Relaxed structures: Pt8In

Films of Pt8In with (001) faces were cut to different thicknesses. Each has the bulk's composition, and bare surfaces. The in-plane lattice was held at the bulk's, and all atoms relaxed.

The (001) surface of Pt8In (I4/mmm), 3.9 Å film, relaxed in r2SCAN:
18
Lattice="8.428 0 0 0 8.428 0 0 0 14.9747" pbc="T T F"
In 4.214 4.214 5.969
Pt 4.214 1.332 6.49
Pt 1.332 4.214 6.49
Pt 7.097 4.214 6.49
Pt 4.214 7.097 6.49
Pt 1.333 1.333 6.742
Pt 7.095 1.333 6.742
Pt 1.333 7.095 6.742
Pt 7.095 7.095 6.742
Pt 2.881 2.881 8.233
Pt 5.547 2.881 8.233
Pt 2.881 5.547 8.233
Pt 5.547 5.547 8.233
Pt 2.883 0 8.485
Pt 5.546 0 8.485
Pt 0 2.883 8.485
Pt 0 5.546 8.485
In 0 0 9.006

The (001) surface of Pt8In (I4/mmm), 3.9 Å film, relaxed in PBEsol:
18
Lattice="8.3808 0 0 0 8.3808 0 0 0 14.9747" pbc="T T F"
In 4.19 4.19 5.989
Pt 4.19 1.328 6.502
Pt 1.328 4.19 6.502
Pt 7.053 4.19 6.502
Pt 4.19 7.053 6.502
Pt 1.331 1.331 6.732
Pt 7.05 1.331 6.732
Pt 1.331 7.05 6.732
Pt 7.05 7.05 6.732
Pt 2.86 2.86 8.242
Pt 5.521 2.86 8.242
Pt 2.86 5.521 8.242
Pt 5.521 5.521 8.242
Pt 2.863 0 8.473
Pt 5.518 0 8.473
Pt 0 2.863 8.473
Pt 0 5.518 8.473
In 0 0 8.986

The (001) surface of Pt8In (I4/mmm), 5.9 Å film, relaxed in r2SCAN:
27
Lattice="8.428 0 0 0 8.428 0 0 0 16.9494" pbc="T T F"
In 4.214 4.214 6.23
Pt 1.413 1.413 6.513
Pt 7.015 1.413 6.513
Pt 1.413 7.015 6.513
Pt 7.015 7.015 6.513
Pt 4.214 1.382 6.636
Pt 1.382 4.214 6.636
Pt 7.046 4.214 6.636
Pt 4.214 7.046 6.636
In 0 0 8.475
Pt 2.734 0 8.475
Pt 5.694 0 8.475
Pt 0 2.734 8.475
Pt 2.836 2.836 8.475
Pt 5.592 2.836 8.475
Pt 2.836 5.592 8.475
Pt 5.592 5.592 8.475
Pt 0 5.694 8.475
Pt 4.214 1.382 10.313
Pt 1.382 4.214 10.313
Pt 7.046 4.214 10.313
Pt 4.214 7.046 10.313
Pt 1.413 1.413 10.437
Pt 7.015 1.413 10.437
Pt 1.413 7.015 10.437
Pt 7.015 7.015 10.437
In 4.214 4.214 10.72

The (001) surface of Pt8In (I4/mmm), 5.9 Å film, relaxed in PBEsol:
27
Lattice="8.3808 0 0 0 8.3808 0 0 0 16.9494" pbc="T T F"
In 4.19 4.19 6.224
Pt 1.41 1.41 6.528
Pt 6.971 1.41 6.528
Pt 1.41 6.971 6.528
Pt 6.971 6.971 6.528
Pt 4.19 1.37 6.64
Pt 1.37 4.19 6.64
Pt 7.011 4.19 6.64
Pt 4.19 7.011 6.64
In 0 0 8.475
Pt 2.73 0 8.475
Pt 5.651 0 8.475
Pt 0 2.73 8.475
Pt 2.82 2.82 8.475
Pt 5.561 2.82 8.475
Pt 2.82 5.561 8.475
Pt 5.561 5.561 8.475
Pt 0 5.651 8.475
Pt 4.19 1.37 10.309
Pt 1.37 4.19 10.309
Pt 7.011 4.19 10.309
Pt 4.19 7.011 10.309
Pt 1.41 1.41 10.421
Pt 6.971 1.41 10.421
Pt 1.41 6.971 10.421
Pt 6.971 6.971 10.421
In 4.19 4.19 10.726

The (001) surface of Pt8In (I4/mmm), 7.9 Å film, relaxed in r2SCAN:
36
Lattice="8.428 0 0 0 8.428 0 0 0 18.9241" pbc="T T F"
In 4.214 4.214 6.176
Pt 1.391 1.391 6.542
Pt 7.037 1.391 6.542
Pt 1.391 7.037 6.542
Pt 7.037 7.037 6.542
Pt 4.214 1.366 6.605
Pt 1.366 4.214 6.605
Pt 7.062 4.214 6.605
Pt 4.214 7.062 6.605
Pt 2.831 2.831 8.417
Pt 5.597 2.831 8.417
Pt 2.831 5.597 8.417
Pt 5.597 5.597 8.417
In 0 0 8.469
Pt 2.78 0 8.53
Pt 5.648 0 8.53
Pt 0 2.78 8.53
Pt 0 5.648 8.53
Pt 4.214 1.434 10.394
Pt 1.434 4.214 10.394
Pt 6.994 4.214 10.394
Pt 4.214 6.994 10.394
Pt 1.383 1.383 10.507
Pt 7.045 1.383 10.507
In 4.214 4.214 10.455
Pt 1.383 7.045 10.507
Pt 7.045 7.045 10.507
Pt 2.848 0 12.319
Pt 5.58 0 12.319
Pt 0 2.848 12.319
Pt 0 5.58 12.319
Pt 2.823 2.823 12.382
Pt 5.605 2.823 12.382
Pt 2.823 5.605 12.382
Pt 5.605 5.605 12.382
In 0 0 12.748

The (001) surface of Pt8In (I4/mmm), 7.9 Å film, relaxed in PBEsol:
36
Lattice="8.3808 0 0 0 8.3808 0 0 0 18.9241" pbc="T T F"
In 4.19 4.19 6.187
Pt 1.388 1.388 6.558
Pt 4.19 1.354 6.616
Pt 6.993 1.388 6.558
Pt 1.354 4.19 6.616
Pt 7.026 4.19 6.616
Pt 1.388 6.993 6.558
Pt 4.19 7.026 6.616
Pt 6.993 6.993 6.558
Pt 2.811 2.811 8.422
Pt 5.57 2.811 8.422
Pt 2.811 5.57 8.422
Pt 5.57 5.57 8.422
In 0 0 8.477
Pt 2.768 0 8.532
Pt 5.613 0 8.532
Pt 0 2.768 8.532
Pt 0 5.613 8.532
Pt 4.19 1.422 10.392
Pt 1.422 4.19 10.392
In 4.19 4.19 10.447
Pt 6.959 4.19 10.392
Pt 4.19 6.959 10.392
Pt 1.379 1.379 10.502
Pt 7.002 1.379 10.502
Pt 1.379 7.002 10.502
Pt 7.002 7.002 10.502
Pt 2.836 0 12.308
Pt 5.545 0 12.308
Pt 0 2.836 12.308
Pt 0 5.545 12.308
Pt 2.803 2.803 12.366
Pt 5.578 2.803 12.366
Pt 2.803 5.578 12.366
Pt 5.578 5.578 12.366
In 0 0 12.737
